Relaxed structures: CdS

In CdS, a fraction x of the Cd atoms was replaced by Be. Every composition used one cell of 8 atoms with 4 of these sites, and the atoms and the lattice relaxed.

CdS (F-43m), relaxed in GAM (VASP):
{"group": "F-43m", "cell": {"a": 5.996}, "sites": [["Cd", "4a", 0, 0, 0], ["S", "4d", 0.25, 0.25, 0.75]]}

Be3CdS4 (P-43m), relaxed in r2SCAN (VASP):
{"group": "P-43m", "cell": {"a": 5.14}, "sites": [["Be", "3d", 0, 0, 0.5], ["Cd", "1b", 0.5, 0.5, 0.5], ["S", "4e", 0.226, 0.226, 0.226]]}
